Relaxed structures: RhNiCu2

In RhNiCu2, one Rh atom in 8 was replaced by Co, Ir or Pt. All runs used one cell of 32 atoms, in which the atoms and the lattice relaxed.

RhNiCu2 (I-4m2), spin-polarized, relaxed in r2SCAN:
{"group": "I-4m2", "cell": {"a": 3.663, "c": 7.117}, "sites": [["Cu", "2b", 0, 0, 0.5], ["Cu", "2c", 0, 0.5, 0.25], ["Ni", "2a", 0, 0, 0], ["Rh", "2d", 0, 0.5, 0.75]]}

Co substituting for Rh in RhNiCu2 (I-4m2), 1 in 8, spin-polarized, relaxed in r2SCAN:
{"group": "I-4m2", "cell": {"a": 7.32, "c": 14.147}, "sites": [["Co", "2d", 0, 0.5, 0.75], ["Cu", "2a", 0, 0, 0], ["Cu", "2b", 0, 0, 0.5], ["Cu", "4f", 0, 0.5, 0.5002], ["Cu", "8h", 0.2491, 0.2509, 0.75], ["Cu", "8i", 0, 0.2495, 0.1249], ["Cu", "8i", 0, 0.2543, 0.627], ["Ni", "8i", 0, 0.2493, 0.3749], ["Ni", "8i", 0, 0.2531, 0.8729], ["Rh", "2c", 0, 0.5, 0.25], ["Rh", "4e", 0, 0, 0.25], ["Rh", "8g", 0.2494, 0.2494, 0.5]]}

Co substituting for Rh in RhNiCu2 (I-4m2), 1 in 8, spin-polarized, relaxed in PBEsol:
{"group": "I-4m2", "cell": {"a": 7.245, "c": 14.196}, "sites": [["Co", "2d", 0, 0.5, 0.75], ["Cu", "2a", 0, 0, 0], ["Cu", "2b", 0, 0, 0.5], ["Cu", "4f", 0, 0.5, 0.0003], ["Cu", "8h", 0.2476, 0.2524, 0.75], ["Cu", "8i", 0, 0.2491, 0.1252], ["Cu", "8i", 0, 0.2535, 0.6266], ["Ni", "8i", 0, 0.249, 0.3746], ["Ni", "8i", 0, 0.2547, 0.8727], ["Rh", "2c", 0, 0.5, 0.25], ["Rh", "4e", 0, 0, 0.25], ["Rh", "8g", 0.25, 0.25, 0.5]]}

Ir substituting for Rh in RhNiCu2 (I-4m2), 1 in 8, spin-polarized, relaxed in r2SCAN:
{"group": "I-4m2", "cell": {"a": 7.331, "c": 14.232}, "sites": [["Cu", "2a", 0, 0, 0], ["Cu", "2b", 0, 0, 0.5], ["Cu", "4f", 0, 0.5, 0.0006], ["Cu", "8h", 0.25, 0.25, 0.25], ["Cu", "8i", 0, 0.2496, 0.6247], ["Cu", "8i", 0, 0.2498, 0.125], ["Ir", "2d", 0, 0.5, 0.75], ["Ni", "8i", 0, 0.2504, 0.375], ["Ni", "8i", 0, 0.2516, 0.8745], ["Rh", "2c", 0, 0.5, 0.25], ["Rh", "4e", 0, 0, 0.2501], ["Rh", "8g", 0.2498, 0.2498, 0]]}

Ir substituting for Rh in RhNiCu2 (I-4m2), 1 in 8, spin-polarized, relaxed in PBEsol:
{"group": "I-4m2", "cell": {"a": 7.273, "c": 14.239}, "sites": [["Cu", "2a", 0, 0, 0], ["Cu", "2b", 0, 0, 0.5], ["Cu", "4f", 0, 0.5, 0.0005], ["Cu", "8h", 0.2499, 0.2501, 0.25], ["Cu", "8i", 0, 0.2495, 0.6247], ["Cu", "8i", 0, 0.2496, 0.125], ["Ir", "2d", 0, 0.5, 0.75], ["Ni", "8i", 0, 0.2504, 0.3751], ["Ni", "8i", 0, 0.2518, 0.8745], ["Rh", "2c", 0, 0.5, 0.25], ["Rh", "4e", 0, 0, 0.2501], ["Rh", "8g", 0.2497, 0.2497, 0]]}

Pt substituting for Rh in RhNiCu2 (I-4m2), 1 in 8, spin-polarized, relaxed in r2SCAN:
{"group": "I-4m2", "cell": {"a": 7.338, "c": 14.246}, "sites": [["Cu", "2a", 0, 0, 0], ["Cu", "2b", 0, 0, 0.5], ["Cu", "4f", 0, 0.5, 0.0003], ["Cu", "8h", 0.2491, 0.2509, 0.25], ["Cu", "8i", 0, 0.2493, 0.6247], ["Cu", "8i", 0, 0.2506, 0.1249], ["Ni", "8i", 0, 0.2473, 0.8763], ["Ni", "8i", 0, 0.2498, 0.3752], ["Pt", "2d", 0, 0.5, 0.75], ["Rh", "2c", 0, 0.5, 0.25], ["Rh", "4e", 0, 0, 0.2498], ["Rh", "8g", 0.2498, 0.2498, 0.5]]}

Pt substituting for Rh in RhNiCu2 (I-4m2), 1 in 8, spin-polarized, relaxed in PBEsol:
{"group": "I-4m2", "cell": {"a": 7.279, "c": 14.248}, "sites": [["Cu", "2a", 0, 0, 0], ["Cu", "2b", 0, 0, 0.5], ["Cu", "4f", 0, 0.5, 0.0002], ["Cu", "8h", 0.249, 0.251, 0.25], ["Cu", "8i", 0, 0.2491, 0.6247], ["Cu", "8i", 0, 0.2504, 0.1249], ["Ni", "8i", 0, 0.2471, 0.8761], ["Ni", "8i", 0, 0.2499, 0.375], ["Pt", "2d", 0, 0.5, 0.75], ["Rh", "2c", 0, 0.5, 0.25], ["Rh", "4e", 0, 0, 0.2498], ["Rh", "8g", 0.2497, 0.2497, 0.5]]}
